Relaxed structures: Hg3As2Cl2

In Hg3As2Cl2, one Cl atom in 10 was replaced by S, Se or Br. All runs used one cell of 35 atoms, in which the atoms and the lattice relaxed.

S substituting for Cl in Hg3As2Cl2 (P-1), 1 in 10, relaxed in r2SCAN+D3(BJ):
35
Lattice="-2.8142 5.584 -7.327 4.3187 5.8598 8.5602 6.8321 -0.1495 -8.8554" pbc="T T T"
Cl 3.492 7.228 -10.724
As 3.855 1.986 -8.564
As 6.372 5.495 -8.455
As 6.232 2.254 -8.246
Hg 3.265 4.447 -8.085
Hg 5.792 7.891 -7.781
As 0.282 6.65 -7.722
Hg 8.306 11.245 -7.539
As 2.671 6.891 -7.449
Hg 6.156 2.008 -5.785
Hg 8.695 5.466 -5.649
Cl 3.011 1.634 -5.243
Hg 0.011 3.072 -5.117
Cl 5.464 5.032 -5.123
Hg 2.684 6.539 -4.988
Cl 8.11 8.665 -4.808
Hg 5.16 9.906 -4.647
Cl -0.511 6.26 -4.45
S 8.805 5.141 -3.295
Hg 3.159 1.356 -2.854
Cl 0.233 2.799 -2.716
Hg 6.212 4.774 -2.72
Cl 2.795 6.229 -2.605
Hg 8.393 7.659 -2.501
Cl 5.277 9.616 -2.258
Hg -0.385 5.977 -2.053
Hg 2.017 9.348 -1.784
As 5.655 4.44 -0.289
Hg 2.535 3.52 0.131
As 8.025 4.699 0.236
Hg 5.06 6.841 0.346
As 1.926 5.948 0.731
As 2.058 8.96 0.676
As 4.451 9.245 0.986
Cl 4.795 4.083 3.142

S substituting for Cl in Hg3As2Cl2 (P-1), 1 in 10, relaxed in rVV10:
35
Lattice="-2.8859 5.5251 -7.3182 4.3673 6.0087 8.7341 7.0074 -0.3162 -8.9735" pbc="T T T"
Cl 3.557 7.055 -10.686
As 3.95 1.807 -8.639
As 6.511 5.337 -8.455
As 6.374 2.152 -8.335
Hg 3.331 4.336 -8.115
Hg 5.899 7.797 -7.753
As 0.274 6.529 -7.692
Hg 8.474 11.172 -7.466
As 2.712 6.846 -7.434
Hg 6.3 1.905 -5.813
Hg 8.904 5.363 -5.618
Cl 3.075 1.584 -5.343
Cl 5.576 4.989 -5.181
Hg 0.029 3.045 -5.111
Hg 2.732 6.497 -4.911
Cl 8.26 8.667 -4.827
Cl -0.539 6.276 -4.457
Hg 5.238 9.895 -4.529
S 9.008 5.054 -3.221
Hg 3.222 1.292 -2.897
Hg 6.319 4.711 -2.723
Cl 0.245 2.777 -2.649
Cl 2.85 6.187 -2.475
Hg 8.549 7.664 -2.468
Cl 5.364 9.607 -2.084
Hg -0.42 5.979 -2
Hg 2.01 9.375 -1.707
As 5.751 4.399 -0.227
Hg 2.554 3.522 0.174
As 8.171 4.73 0.282
Hg 5.135 6.867 0.437
As 1.939 6.016 0.824
As 2.06 8.99 0.814
As 4.505 9.34 1.099
Cl 4.879 4.156 3.15

S substituting for Cl in Hg3As2Cl2 (P-1), 1 in 10, relaxed in HSE06+D3(BJ):
35
Lattice="-2.8992 5.4485 -7.2494 4.296 5.8393 8.6212 6.6465 -0.3076 -8.7344" pbc="T T T"
Hg 3.724 5.127 -15.923
Cl 3.276 6.951 -10.57
As 3.676 1.803 -8.444
As 6.051 2.12 -8.15
As 6.136 5.227 -8.217
Hg 3.089 4.253 -7.963
As 0.131 6.425 -7.558
Hg 5.571 7.636 -7.58
As 2.521 6.686 -7.311
Hg 6.015 1.868 -5.692
Hg 8.488 5.24 -5.456
Cl 2.894 1.547 -5.138
Hg -0.044 3.005 -5.096
Cl 5.284 4.841 -4.944
Hg 2.56 6.346 -4.854
Cl 7.884 8.446 -4.593
Hg 4.988 9.688 -4.476
Cl -0.613 6.151 -4.313
S 8.603 4.953 -3.109
Hg 3.056 1.271 -2.765
Cl 0.194 2.732 -2.712
Hg 6 4.58 -2.571
Cl 2.676 6.074 -2.487
Hg 8.185 7.439 -2.315
Cl 5.12 9.411 -2.11
Hg -0.473 5.841 -1.938
Hg 1.827 9.24 -1.643
As 5.521 4.305 -0.127
Hg 2.478 3.422 0.23
As 7.889 4.588 0.328
Hg 4.922 6.717 0.453
As 1.872 5.845 0.807
As 1.935 8.849 0.807
As 4.328 9.129 1.064
Cl 4.722 4.046 3.219

Se substituting for Cl in Hg3As2Cl2 (P-1), 1 in 10, relaxed in r2SCAN+D3(BJ):
35
Lattice="-2.8156 5.5945 -7.34 4.3129 5.8462 8.5594 6.8633 -0.1433 -8.8783" pbc="T T T"
Cl 3.48 7.203 -10.764
As 3.873 2.02 -8.586
As 6.402 5.505 -8.501
As 6.251 2.257 -8.27
Hg 3.286 4.477 -8.103
As 0.282 6.656 -7.755
Hg 5.812 7.891 -7.808
Hg 8.324 11.242 -7.591
As 2.671 6.917 -7.477
Hg 6.166 1.988 -5.81
Hg 8.744 5.443 -5.704
Cl 3.009 1.615 -5.265
Hg 0.038 3.102 -5.111
Cl 5.47 5.023 -5.138
Hg 2.682 6.553 -5.018
Cl 8.143 8.69 -4.848
Hg 5.162 9.892 -4.67
Cl -0.514 6.313 -4.467
Se 8.888 5.086 -3.246
Hg 3.162 1.341 -2.875
Cl 0.248 2.854 -2.709
Hg 6.158 4.758 -2.727
Cl 2.798 6.211 -2.639
Hg 8.39 7.769 -2.529
Cl 5.298 9.594 -2.28
Hg -0.395 6.013 -2.071
Hg 2.055 9.315 -1.797
As 5.657 4.423 -0.278
Hg 2.528 3.517 0.094
As 8.032 4.681 0.226
Hg 5.076 6.829 0.365
As 1.929 5.946 0.696
As 2.08 8.946 0.668
As 4.467 9.238 0.99
Cl 4.837 4.047 3.138

Se substituting for Cl in Hg3As2Cl2 (P-1), 1 in 10, relaxed in rVV10:
35
Lattice="-2.8912 5.5332 -7.3332 4.3656 5.9979 8.7401 7.0339 -0.3134 -8.9959" pbc="T T T"
Cl 3.539 7.038 -10.724
As 3.964 1.838 -8.657
As 6.535 5.346 -8.499
As 6.39 2.155 -8.356
Hg 3.346 4.361 -8.133
Hg 5.914 7.796 -7.776
As 0.269 6.531 -7.724
As 2.706 6.866 -7.461
Hg 8.489 11.168 -7.509
Hg 6.306 1.893 -5.834
Cl 3.074 1.563 -5.362
Cl 5.58 4.987 -5.198
Hg 0.047 3.071 -5.1
Hg 2.724 6.506 -4.94
Cl 8.29 8.684 -4.857
Hg 5.243 9.881 -4.551
Cl -0.547 6.321 -4.474
Se 9.091 4.988 -3.17
Hg 3.224 1.272 -2.915
Hg 6.259 4.705 -2.728
Cl 0.254 2.824 -2.639
Cl 2.85 6.171 -2.508
Hg 8.546 7.748 -2.485
Cl 5.385 9.582 -2.104
Hg -0.439 6.014 -2.018
Hg 2.06 9.343 -1.718
As 5.751 4.386 -0.214
Hg 2.546 3.519 0.131
As 8.177 4.714 0.275
Hg 5.155 6.856 0.469
As 1.941 6.017 0.781
As 2.087 8.978 0.809
As 4.524 9.334 1.114
Cl 4.922 4.124 3.15
Hg 1.913 5.652 3.317

Se substituting for Cl in Hg3As2Cl2 (P-1), 1 in 10, relaxed in HSE06+D3(BJ):
35
Lattice="-2.9021 5.4907 -7.2728 4.2556 5.8084 8.6077 6.66 -0.3031 -8.7621" pbc="T T T"
Hg 6.158 5.592 -10.731
Cl 3.238 6.967 -10.625
As 3.678 1.85 -8.471
As 6.124 5.258 -8.281
As 6.056 2.115 -8.179
Hg 3.093 4.299 -7.991
As 0.104 6.466 -7.606
Hg 5.551 7.656 -7.631
As 2.494 6.73 -7.355
Hg 7.986 10.967 -7.377
Hg 6.005 1.853 -5.722
Cl 2.873 1.514 -5.164
Hg -0.018 3.05 -5.091
Cl 5.26 4.835 -4.976
Hg 2.533 6.382 -4.899
Cl 7.866 8.462 -4.653
Hg 4.951 9.693 -4.524
Cl -0.631 6.215 -4.344
Se 8.652 4.898 -3.08
Hg 3.037 1.246 -2.791
Cl 0.206 2.809 -2.706
Hg 5.917 4.572 -2.593
Cl 2.662 6.074 -2.536
Hg 8.133 7.537 -2.36
Cl 5.097 9.401 -2.156
Hg 1.849 9.204 -1.678
As 5.489 4.288 -0.135
Hg 2.442 3.425 0.177
As 7.861 4.557 0.303
Hg 4.913 6.703 0.459
As 1.852 5.853 0.758
As 1.93 8.837 0.779
As 4.316 9.119 1.056
Cl 4.729 3.979 3.202
Hg 1.839 5.523 3.231

Br substituting for Cl in Hg3As2Cl2 (P-1), 1 in 10, relaxed in r2SCAN+D3(BJ):
35
Lattice="-2.7183 6.2454 -7.5525 4.211 5.7743 8.2128 6.78 0.267 -8.8414" pbc="T T T"
Hg 6.39 6.635 -11.136
Cl 3.535 8.242 -11.058
As 3.819 2.621 -8.685
As 6.305 6.226 -8.697
As 6.243 2.719 -8.346
Hg 3.282 5.072 -8.19
Hg 5.772 8.678 -8.189
As 0.312 7.403 -8.045
As 2.738 7.525 -7.715
Hg -2.704 6.242 -7.537
Hg 6.124 2.332 -5.906
Cl 2.99 1.854 -5.336
Cl 5.463 5.482 -5.314
Hg 2.634 7.125 -5.276
Cl 8.013 9.14 -5.312
Hg 0.16 3.519 -5.249
Hg 5.129 10.718 -5.241
Cl -0.512 6.695 -4.692
Br 8.795 5.577 -3.456
Hg 3.129 1.533 -2.935
Hg 5.594 5.158 -2.907
Cl 2.76 6.784 -2.878
Hg 8.139 8.819 -2.91
Cl 0.293 3.205 -2.849
Cl 5.283 10.39 -2.841
Hg 2.181 9.925 -2.256
As 5.519 4.767 -0.459
As 7.946 4.879 -0.127
Hg 2.488 3.615 -0.029
Hg 5.004 7.224 0.034
As 2.052 9.558 0.193
As 1.957 6.079 0.425
As 4.475 9.681 0.522
Cl 4.741 4.016 2.894
Hg 1.867 5.679 2.869

Br substituting for Cl in Hg3As2Cl2 (P-1), 1 in 10, relaxed in rVV10:
35
Lattice="-2.8563 6.1191 -7.5355 4.34 5.9246 8.4456 6.8607 0.071 -8.8843" pbc="T T T"
Hg 6.397 6.391 -11.1
Cl 3.495 8.006 -10.951
As 3.824 2.391 -8.667
As 6.352 5.993 -8.597
As 6.309 2.589 -8.377
Hg 3.274 4.907 -8.16
Hg 5.804 8.506 -8.064
As 0.227 7.204 -7.953
As 2.712 7.425 -7.674
Hg -2.848 6.112 -7.517
Hg 6.219 2.22 -5.871
Cl 3.014 1.773 -5.382
Cl 5.542 5.408 -5.273
Hg 0.127 3.44 -5.222
Hg 2.639 7.039 -5.169
Cl 8.112 9.052 -5.183
Hg 5.17 10.624 -5.037
Cl -0.581 6.648 -4.67
Br 8.948 5.462 -3.283
Hg 3.152 1.45 -2.925
Cl 0.261 3.124 -2.766
Hg 5.672 5.08 -2.808
Cl 2.773 6.692 -2.717
Hg 8.243 8.725 -2.724
Cl 5.331 10.297 -2.581
Hg 2.152 9.863 -2.082
As 5.613 4.691 -0.296
As 8.1 4.9 -0.004
Hg 2.526 3.61 0.05
Hg 5.086 7.213 0.216
As 2.057 9.513 0.432
As 1.982 6.14 0.517
As 4.538 9.733 0.718
Cl 4.848 4.085 2.993
Hg 1.929 5.763 3.028

Br substituting for Cl in Hg3As2Cl2 (P-1), 1 in 10, relaxed in HSE06+D3(BJ):
35
Lattice="-2.8634 6.0245 -7.4475 4.1799 5.7185 8.3135 6.5884 0.0267 -8.7101" pbc="T T T"
Hg 6.061 6.213 -10.865
Cl 3.252 7.821 -10.862
As 3.62 2.338 -8.502
As 6.03 5.836 -8.428
As 6.041 2.47 -8.238
Hg 3.072 4.782 -8.029
Hg 5.483 8.277 -7.933
As 0.097 7.074 -7.837
As 2.519 7.227 -7.568
Hg -2.857 6.02 -7.436
Hg 5.975 2.113 -5.798
Cl 2.854 1.7 -5.214
Hg 0.074 3.368 -5.19
Cl 5.266 5.219 -5.106
Hg 2.474 6.86 -5.129
Cl 7.718 8.757 -5.012
Hg 4.88 10.341 -5.01
Cl -0.659 6.499 -4.535
Br 8.58 5.273 -3.266
Hg 2.999 1.397 -2.832
Cl 0.212 3.071 -2.807
Hg 5.406 4.914 -2.716
Cl 2.611 6.535 -2.748
Hg 7.854 8.444 -2.626
Cl 5.045 10.027 -2.626
Hg 1.952 9.622 -2.041
As 5.373 4.545 -0.27
As 7.794 4.692 0.001
Hg 2.411 3.498 0.064
Hg 4.848 6.993 0.204
As 1.879 9.29 0.408
As 1.869 5.952 0.502
As 4.299 9.438 0.682
Hg 1.835 5.588 2.945
Cl 4.651 3.919 3.022
